Crystal record: Ti2CdI4 (C2/m)

Ti2CdI4 was built from Ti2HgBr4 (C2/m) by replacing Hg by Cd, then replacing Br by I.

We optimised the atoms and lattice with plane-wave PBEsol in VASP, keeping the symmetry. For comparison we relaxed it with the machine-learned potential PET-OMat-S, r2SCAN (GPAW) and SOGGA (VASP).

Computing times, on virtual CPUs of a shared Intel Xeon server
Method | k-points | One run
PBEsol (VASP) | 10×6×10 | not given
SOGGA (VASP) | 10×6×10 | not given
r2SCAN (GPAW) | 10×6×10 | 27 min on 8 CPUs
PET-OMat-S | n/a | under 1 s on 1 CPU
One run is the wall time to compute the 7-atom cell from scratch, at fixed geometry with those k-points, plus any analysis of its bands, orbitals and charges, which differs between methods.

The formation energy's elemental references include the I2 molecule. SOGGA is a GGA for solids, which keeps the gradient expansion to second order.

data_Ti2CdI4
_symmetry_space_group_name_H-M 'C2/m'
_symmetry_Int_Tables_number 12
_cell_length_a 19.031
_cell_length_b 3.638
_cell_length_c 6.524
_cell_angle_alpha 90
_cell_angle_beta 90.88
_cell_angle_gamma 90
loop_
_atom_site_label
_atom_site_fract_x
_atom_site_fract_y
_atom_site_fract_z
Ti1 0.253 0 0.685
I1 0.1431 0 0.412
I2 0.3286 0 0.0889
Cd1 0 0 0

Property | PBEsol | PET-OMat-S | r2SCAN | SOGGA
Formation energy (eV/atom) | −0.706 | −0.641 | n/a | −0.706
Volume per atom (Å³) | 32.26 | 37.64 | 35.48 | 31.23
Bulk modulus (GPa) | 14 | 8 | 11 | 16
Shear modulus (GPa) | 9 | 6 | 7 | 11
Debye temperature from elasticity (K) | 138 | 110 | 123 | 147
Highest TO phonon at Γ (cm⁻¹) | n/a | 262 | n/a | 287

It has no band gap in PBEsol.

At 0 K, PBEsol in the program GPAW finds no imaginary vibration at the zone centre, though PET-OMat-S finds a vibration that is very soft or unstable.